Relaxed structures: Cd3Zn5Te8

In Cd3Zn5Te8, every Zn atom was replaced by Be, Mg or Hg. Each began in the structure of Cd3Zn5Te8, and the atoms and the lattice relaxed within its symmetry.

Cd3Zn5Te8 (R3m), relaxed in PBEsol+D3(BJ) (SIESTA):
{"group": "R3m", "cell": {"a": 4.374, "c": 86.281}, "sites": [["Cd", "3a", 0, 0, 0.1863], ["Cd", "3a", 0, 0, 0.4352], ["Cd", "3a", 0, 0, 0.5643], ["Te", "3a", 0, 0, 0.0299], ["Te", "3a", 0, 0, 0.1542], ["Te", "3a", 0, 0, 0.2834], ["Te", "3a", 0, 0, 0.4031], ["Te", "3a", 0, 0, 0.5323], ["Te", "3a", 0, 0, 0.6566], ["Te", "3a", 0, 0, 0.7811], ["Te", "3a", 0, 0, 0.9102], ["Zn", "3a", 0, 0, 0.0604], ["Zn", "3a", 0, 0, 0.3138], ["Zn", "3a", 0, 0, 0.6871], ["Zn", "3a", 0, 0, 0.8116], ["Zn", "3a", 0, 0, 0.9406]]}

Cd3Be5Te8 (R3m), relaxed in PBEsol (VASP):
{"group": "R3m", "cell": {"a": 4.172, "c": 83.921}, "sites": [["Be", "3a", 0, 0, 0.056], ["Be", "3a", 0, 0, 0.19], ["Be", "3a", 0, 0, 0.3138], ["Be", "3a", 0, 0, 0.6849], ["Be", "3a", 0, 0, 0.9426], ["Cd", "3a", 0, 0, 0.4334], ["Cd", "3a", 0, 0, 0.5676], ["Cd", "3a", 0, 0, 0.815], ["Te", "3a", 0, 0, 0.0847], ["Te", "3a", 0, 0, 0.2188], ["Te", "3a", 0, 0, 0.3427], ["Te", "3a", 0, 0, 0.4662], ["Te", "3a", 0, 0, 0.6006], ["Te", "3a", 0, 0, 0.7139], ["Te", "3a", 0, 0, 0.8481], ["Te", "3a", 0, 0, 0.9716]]}

Cd3Mg5Te8 (R3m), relaxed in r2SCAN (VASP):
{"group": "R3m", "cell": {"a": 4.598, "c": 89.906}, "sites": [["Cd", "3a", 0, 0, 0.437], ["Cd", "3a", 0, 0, 0.5631], ["Cd", "3a", 0, 0, 0.8128], ["Mg", "3a", 0, 0, 0.0616], ["Mg", "3a", 0, 0, 0.1876], ["Mg", "3a", 0, 0, 0.3125], ["Mg", "3a", 0, 0, 0.6871], ["Mg", "3a", 0, 0, 0.9379], ["Te", "3a", 0, 0, 0.0927], ["Te", "3a", 0, 0, 0.2187], ["Te", "3a", 0, 0, 0.3437], ["Te", "3a", 0, 0, 0.4686], ["Te", "3a", 0, 0, 0.5947], ["Te", "3a", 0, 0, 0.7183], ["Te", "3a", 0, 0, 0.8444], ["Te", "3a", 0, 0, 0.9691]]}

Cd3Mg5Te8 (R3m), relaxed in PBEsol (VASP):
{"group": "R3m", "cell": {"a": 4.573, "c": 89.351}, "sites": [["Cd", "3a", 0, 0, 0.1873], ["Cd", "3a", 0, 0, 0.4371], ["Cd", "3a", 0, 0, 0.5628], ["Mg", "3a", 0, 0, 0.0623], ["Mg", "3a", 0, 0, 0.3127], ["Mg", "3a", 0, 0, 0.6875], ["Mg", "3a", 0, 0, 0.8125], ["Mg", "3a", 0, 0, 0.938], ["Te", "3a", 0, 0, 0.0311], ["Te", "3a", 0, 0, 0.1558], ["Te", "3a", 0, 0, 0.2815], ["Te", "3a", 0, 0, 0.4057], ["Te", "3a", 0, 0, 0.5313], ["Te", "3a", 0, 0, 0.6563], ["Te", "3a", 0, 0, 0.7813], ["Te", "3a", 0, 0, 0.9068]]}

Cd3Hg5Te8 (R3m), relaxed in r2SCAN (VASP):
{"group": "R3m", "cell": {"a": 4.65, "c": 90.909}, "sites": [["Cd", "3a", 0, 0, 0.1875], ["Cd", "3a", 0, 0, 0.4376], ["Cd", "3a", 0, 0, 0.5625], ["Hg", "3a", 0, 0, 0.0626], ["Hg", "3a", 0, 0, 0.3125], ["Hg", "3a", 0, 0, 0.6876], ["Hg", "3a", 0, 0, 0.8125], ["Hg", "3a", 0, 0, 0.9374], ["Te", "3a", 0, 0, 0.0313], ["Te", "3a", 0, 0, 0.1563], ["Te", "3a", 0, 0, 0.2812], ["Te", "3a", 0, 0, 0.4064], ["Te", "3a", 0, 0, 0.5311], ["Te", "3a", 0, 0, 0.6563], ["Te", "3a", 0, 0, 0.7812], ["Te", "3a", 0, 0, 0.906]]}

Cd3Hg5Te8 (R3m), relaxed in PBEsol (VASP):
{"group": "R3m", "cell": {"a": 4.607, "c": 90.04}, "sites": [["Cd", "3a", 0, 0, 0.4376], ["Cd", "3a", 0, 0, 0.5623], ["Cd", "3a", 0, 0, 0.8125], ["Hg", "3a", 0, 0, 0.0626], ["Hg", "3a", 0, 0, 0.1874], ["Hg", "3a", 0, 0, 0.3124], ["Hg", "3a", 0, 0, 0.6875], ["Hg", "3a", 0, 0, 0.9374], ["Te", "3a", 0, 0, 0.094], ["Te", "3a", 0, 0, 0.2188], ["Te", "3a", 0, 0, 0.3437], ["Te", "3a", 0, 0, 0.4689], ["Te", "3a", 0, 0, 0.5936], ["Te", "3a", 0, 0, 0.7188], ["Te", "3a", 0, 0, 0.8437], ["Te", "3a", 0, 0, 0.9687]]}

Cd3Hg5Te8 (R3m), relaxed in PBEsol+D3(BJ) (SIESTA):
{"group": "R3m", "cell": {"a": 4.566, "c": 89.159}, "sites": [["Cd", "3a", 0, 0, 0.4378], ["Cd", "3a", 0, 0, 0.5623], ["Cd", "3a", 0, 0, 0.8124], ["Hg", "3a", 0, 0, 0.0628], ["Hg", "3a", 0, 0, 0.1873], ["Hg", "3a", 0, 0, 0.3123], ["Hg", "3a", 0, 0, 0.6875], ["Hg", "3a", 0, 0, 0.9371], ["Te", "3a", 0, 0, 0.0941], ["Te", "3a", 0, 0, 0.2188], ["Te", "3a", 0, 0, 0.3437], ["Te", "3a", 0, 0, 0.469], ["Te", "3a", 0, 0, 0.5936], ["Te", "3a", 0, 0, 0.7189], ["Te", "3a", 0, 0, 0.8437], ["Te", "3a", 0, 0, 0.9686]]}
